Relaxed structures: W3MoGeSi7

One point defect at a time was put into W3MoGeSi7: Si vacancy (next to 1 Mo, 5 Si and 4 W); Mo-on-W antisite (next to 10 Si). The perfect cell has 24 atoms. Its lattice was held, and the atoms relaxed.

W3MoGeSi7 (Amm2), relaxed in PBE (VASP):
{"group": "Amm2", "cell": {"a": 3.241, "b": 6.488, "c": 15.834}, "sites": [["Ge", "2b", 0.5, 0, 0.6666], ["Mo", "2b", 0.5, 0, 0.4989], ["Si", "2b", 0.5, 0, 0.1682], ["Si", "2b", 0.5, 0, 0.3335], ["Si", "2b", 0.5, 0, 0.8339], ["Si", "4d", 0, 0.2449, 0.0809], ["Si", "4d", 0, 0.2482, 0.4172], ["W", "2b", 0.5, 0, 0.9997], ["W", "4d", 0, 0.2465, 0.2515]]}

A neutral Si vacancy (next to 1 Mo, 5 Si and 4 W) in W3MoGeSi7 (Amm2), 24-atom cell, relaxed in PBE (VASP):
23
Lattice="6.4825 0 0 0 -6.4884 0 -3.2413 3.2442 -7.917" pbc="T T T"
W -1.621 -3.244 -7.907
W 1.621 -3.244 -7.91
Mo -1.621 0 -7.898
Si 0.065 -1.545 -6.566
Si 3.176 -1.545 -6.566
Si 0.065 1.545 -6.566
Si 3.176 1.545 -6.566
Si -1.621 -3.244 -5.333
Si 1.621 -3.244 -5.282
Si -1.621 0 -5.278
W -0.035 -4.858 -3.966
W 3.276 -4.858 -3.966
W -0.035 -1.631 -3.966
W 3.276 -1.631 -3.966
Si 1.621 0 -2.803
Si 4.862 0 -2.654
Ge 1.621 -3.244 -2.633
Ge 4.862 -3.244 -2.628
Si 0.02 -4.917 -1.285
Si 3.221 -4.917 -1.285
Si 0.02 -1.571 -1.285
Si 3.221 -1.571 -1.285
Mo 4.862 -3.244 -0.043

A neutral Mo-on-W antisite (next to 10 Si) in W3MoGeSi7 (Amm2), 24-atom cell, relaxed in PBE (VASP):
24
Lattice="6.4825 0 0 0 -6.4884 0 -3.2413 3.2442 -7.917" pbc="T T T"
Mo -1.621 -3.244 -7.913
W 1.621 -3.244 -7.912
Mo -1.621 0 -7.9
Mo 1.621 0 -7.9
Si -0.001 -1.611 -6.607
Si 3.242 -1.611 -6.607
Si -0.001 1.611 -6.607
Si 3.242 1.611 -6.607
Si -1.621 -3.244 -5.288
Si 1.621 -3.244 -5.287
Si -1.621 0 -5.281
Si 1.621 0 -5.282
W 0 -1.599 -3.983
W 3.241 -1.599 -3.983
W 0 1.599 -3.983
W 3.241 1.599 -3.983
Si 1.621 0 -2.663
Si 4.862 0 -2.663
Ge 1.621 -3.244 -2.639
Ge 4.862 -3.244 -2.637
Si 0.002 -4.902 -1.279
Si 3.239 -4.902 -1.279
Si 0.002 -1.587 -1.279
Si 3.239 -1.587 -1.279
